TiW3Fe8 (P3m1)

This crystal was derived from TiMo3Fe8 (P3m1; itself made from Fe2Mo by substitution) by replacing Mo by W.

Method
VASP relaxed the cell in LDA, with PBE PAW potentials (Ti_sv, Fe, W_sv), a 450 eV cutoff, Gaussian smearing of 0.1 eV. A copy was also relaxed with the machine-learned potential PET-OMat-S.

Computing times, on virtual CPUs of a shared server
Method | k-points | One run
LDA (VASP) | 8×8×4 | not given
r2SCAN (GPAW) | 8×8×4 | 24 min on 8 CPUs
PET-OMat-S | n/a | under 1 s on 1 CPU
One run is the wall time to compute the 12-atom cell from scratch, at fixed geometry with those k-points, plus any analysis of its bands, orbitals and charges, which differs between methods.

The density of states is a broadened average over interpolated bands, and can be 20% or more from the value at the Fermi level itself. The properties listed below are for a state with no moment on Fe. The k-mesh alone can make changes of about 3% in the density of states, so its trend here is hardly resolved.

Structure
data_TiW3Fe8
_symmetry_space_group_name_H-M 'P3m1'
_symmetry_Int_Tables_number 156
_cell_length_a 4.603
_cell_length_b 4.603
_cell_length_c 7.478
_cell_angle_alpha 90
_cell_angle_beta 90
_cell_angle_gamma 120
loop_
_atom_site_label
_atom_site_fract_x
_atom_site_fract_y
_atom_site_fract_z
Ti1 0.3333 0.6667 0.4364
Fe1 0.6667 0.3333 0.4978
Fe2 0.6667 0.3333 0.9995
Fe3 0.3228 0.1614 0.2501
Fe4 0.01 0.505 0.7492
W1 0 0 0.5694
W2 0.3333 0.6667 0.0661
W3 0 0 0.933

Properties
Formation energy (eV/atom): LDA gives −0.246, PET-OMat-S gives −0.078
Volume per atom (Å³): LDA gives 11.43, PET-OMat-S gives 12.23
Bulk modulus (GPa): PET-OMat-S gives 176
Density of states within 0.4 eV of E_F (states/eV per atom): LDA gives 1.37

It has no band gap in LDA, and the states at the Fermi level are mainly Fe d. The force field EAM disagrees on the bulk modulus, giving 232 GPa.

Stability
At 0 K, PET-OMat-S finds no imaginary vibration in a supercell of 48 atoms.